Relaxed structures: CaIr4Si2

One point defect at a time was put into CaIr4Si2: Ir-on-Ca antisite; Ir vacancy. The perfect cell has 28 atoms. Its lattice was held, and the atoms relaxed.

CaIr4Si2 (P42/mnm), relaxed in r2SCAN+SOC:
{"group": "P4_2/mnm", "cell": {"a": 7.578, "c": 3.826}, "sites": [["Ca", "2a", 0, 0, 0], ["Ir", "8i", 0.075, 0.3371, 0.5], ["Si", "4f", 0.2272, 0.7728, 0.5]]}

A neutral Ir-on-Ca antisite in CaIr4Si2 (P42/mnm), 28-atom cell, relaxed in r2SCAN:
{"group": "Imm2", "cell": {"a": 7.648, "b": 10.721, "c": 10.721}, "sites": [["Ca", "2a", 0, 0, 0.4954], ["Ca", "4c", 0.2411, 0, 0.9981], ["Ir", "2b", 0, 0.5, 0.0776], ["Ir", "4d", 0, 0.1306, 0.201], ["Ir", "4d", 0, 0.1318, 0.7921], ["Ir", "4d", 0, 0.3676, 0.7054], ["Ir", "4d", 0, 0.3701, 0.3001], ["Ir", "8e", 0.2455, 0.2052, 0.3652], ["Ir", "8e", 0.2479, 0.2972, 0.1268], ["Si", "4c", 0.248, 0.5, 0.7713], ["Si", "4c", 0.2491, 0, 0.724], ["Si", "4d", 0, 0.2546, 0.994], ["Si", "4d", 0, 0.274, 0.5041]]}

A neutral Ir-on-Ca antisite in CaIr4Si2 (P42/mnm), 28-atom cell, relaxed in PBEsol:
{"group": "Imm2", "cell": {"a": 7.642, "b": 10.665, "c": 10.665}, "sites": [["Ca", "2a", 0, 0, 0.4945], ["Ca", "4c", 0.2413, 0, 0.9969], ["Ir", "2b", 0, 0.5, 0.0727], ["Ir", "4d", 0, 0.1306, 0.2005], ["Ir", "4d", 0, 0.1316, 0.7904], ["Ir", "4d", 0, 0.3678, 0.7048], ["Ir", "4d", 0, 0.3702, 0.2974], ["Ir", "8e", 0.2455, 0.2062, 0.3644], ["Ir", "8e", 0.2481, 0.2965, 0.1257], ["Si", "4c", 0.2479, 0.5, 0.7707], ["Si", "4c", 0.2492, 0, 0.7227], ["Si", "4d", 0, 0.2544, 0.993], ["Si", "4d", 0, 0.2743, 0.5023]]}

A neutral Ir vacancy in CaIr4Si2 (P42/mnm), 28-atom cell, relaxed in r2SCAN:
27
Lattice="0 0 7.6483 7.581 0 3.8241 0 7.581 3.8241" pbc="T T T"
Ir 2.566 0.552 1.917
Ir 0.62 2.587 1.871
Ca 0.013 0.03 3.824
Ir 4.381 1.249 3.824
Si 2.081 2.068 3.824
Ir 1.255 4.337 3.824
Ir 2.566 0.552 5.731
Si 5.885 1.743 5.733
Ca 3.778 3.783 5.735
Ir 0.62 2.587 5.777
Si 1.703 5.845 5.778
Ir 4.301 1.246 7.648
Si 1.987 2.036 7.648
Ir 6.31 3.19 7.648
Si 5.526 5.499 7.648
Ir 3.158 6.322 7.648
Ca 7.573 7.562 7.648
Si 1.703 5.845 9.519
Si 5.885 1.743 9.563
Ca 3.778 3.783 9.562
Ir 7.037 5.036 9.564
Ir 5.031 7.008 9.567
Ir 6.331 3.251 11.472
Si 5.531 5.521 11.472
Ir 3.216 6.347 11.472
Ir 7.037 5.036 13.381
Ir 5.031 7.008 13.378

A neutral Ir vacancy in CaIr4Si2 (P42/mnm), 28-atom cell, relaxed in PBEsol:
27
Lattice="0 0 7.642 7.5413 0 3.821 0 7.5413 3.821" pbc="T T T"
Ir 2.555 0.556 1.911
Ir 0.624 2.582 1.877
Ca 0.009 0.035 3.821
Ir 4.365 1.234 3.821
Si 2.072 2.057 3.821
Ir 1.241 4.328 3.821
Ca 0.002 7.524 3.821
Ir 2.555 0.556 5.73
Si 5.857 1.728 5.729
Ca 3.766 3.763 5.725
Ir 0.624 2.582 5.765
Si 1.687 5.806 5.788
Ir 4.285 1.234 7.642
Si 1.981 2.056 7.642
Ir 6.285 3.167 7.642
Si 5.492 5.471 7.642
Ir 3.14 6.304 7.642
Si 1.687 5.806 9.496
Si 5.857 1.728 9.554
Ca 3.766 3.763 9.559
Ir 6.985 5.002 9.551
Ir 4.995 6.965 9.563
Ir 6.314 3.22 11.463
Si 5.503 5.487 11.463
Ir 3.187 6.314 11.463
Ir 6.985 5.002 13.375
Ir 4.995 6.965 13.363

A neutral Ir vacancy in CaIr4Si2 (P42/mnm), 28-atom cell, relaxed in r2SCAN+SOC:
27
Lattice="0 0 7.6522 7.5776 0 3.8261 0 7.5776 3.8261" pbc="T T T"
Ir 2.565 0.556 1.917
Ir 0.621 2.585 1.875
Ca 0.012 0.029 3.826
Ir 4.381 1.246 3.826
Si 2.084 2.069 3.826
Ir 1.253 4.34 3.826
Ir 2.565 0.556 5.736
Si 5.884 1.738 5.737
Ca 3.777 3.783 5.739
Ir 0.621 2.585 5.777
Si 1.701 5.844 5.786
Ir 4.305 1.248 7.652
Si 1.99 2.044 7.652
Ir 6.31 3.189 7.652
Si 5.518 5.495 7.652
Ir 3.155 6.322 7.652
Ca 7.572 7.558 7.652
Si 1.701 5.844 9.519
Si 5.884 1.738 9.568
Ca 3.777 3.783 9.565
Ir 7.03 5.031 9.569
Ir 5.029 7.002 9.572
Ir 6.329 3.245 11.478
Si 5.525 5.513 11.478
Ir 3.21 6.344 11.478
Ir 7.03 5.031 13.388
Ir 5.029 7.002 13.385
